Orthorhombic Mn2Pt3Au3 from first principles

This crystal was modelled from Mn2Pd3Cu3 (Pmmm) by replacing Cu by Au, then replacing Pd by Pt.

The DFT code relaxed the cell in PBEsol, with the DFT code's soft PAW datasets, plane waves to 420 eV, Gaussian smearing of 0.1 eV. A copy was also relaxed with the hybrid HSE06 and the machine-learned potential MACE-MPA-0.

Computing times, on virtual CPUs of a shared AMD EPYC server
Method | k-points | One run
PBEsol | 9×9×5 | 1.8 min on 1 CPU
r2SCAN | 9×9×5 | 98 s on 1 CPU
HSE06 | 7×7×4 | 1.9 min on 8 CPUs
HISS | 7×7×4 | 1.7 min on 8 CPUs
MACE-MPA-0 | n/a | under 1 s on 1 CPU
PBEsol+DMFT (w2dynamics) | 10×8×4 | not given
One run is the wall time to compute the 8-atom cell from scratch, at fixed geometry with those k-points, plus any analysis of its bands, orbitals and charges, which differs between methods. DMFT's k-points and times are for primitive cells, which can have fewer atoms, and one run covers its bands and all the iterations of its loop.

The formation energy's elemental references include antiferromagnetic fcc Mn. HSE06 tends to make a metal's bands too wide and its moments too large, so a GGA is often nearer to measurement. The density of states is a broadened average over interpolated bands, and can be 20% or more from the value at the Fermi level itself. Bulk Mn2Pt3Au3 was computed with parallel spins. At its relaxed geometry under PBEsol, the lower of two antiparallel starts ends about 50 meV per magnetic atom higher, and no other order was tried.

Property | Method and value
Formation energy (eV/atom) | PBEsol gives −0.177, HSE06 gives −0.476, MACE-MPA-0 gives −0.202
Spin moment per atom (μB) | PBEsol gives 1.15, HSE06 gives 1.19
Volume per atom (Å³) | PBEsol gives 15.42, HSE06 gives 16.04, MACE-MPA-0 gives 16.24
Bulk modulus (GPa) | PBEsol gives 202, MACE-MPA-0 gives 169
Density of states at E_F (states/eV per atom) | PBEsol gives 0.24, HSE06 gives 0.22
Shear modulus (GPa) | PBEsol gives 70, MACE-MPA-0 gives 53

It has no band gap in PBEsol. It has none in HSE06 or HISS either. Dynamical mean-field theory (PBEsol+DMFT in w2dynamics; U = 6 eV and J = 0.76 eV on Mn d) describes the paramagnet at 600 K. Such results depend on U and J. The paramagnet is a bad metal, in which d electrons of Mn scatter too strongly to form quasiparticles, so it has no mass enhancement. It has unscreened d moments of up to 4.1 μB.

At 0 K, PBEsol finds no imaginary vibration at the zone centre.

The crystal is orthorhombic (Pmmm). Its primitive cell in POSCAR format:
Mn2Pt3Au3
1.0
3.9634 0 0
0 4.002 0
0 0 7.7764
Mn Au Pt
2 3 3
Direct
0 0 0.242
0 0 0.758
0 0.5 0.5
0.5 0.5 0.2479
0.5 0.5 0.7521
0.5 0 0
0.5 0 0.5
0 0.5 0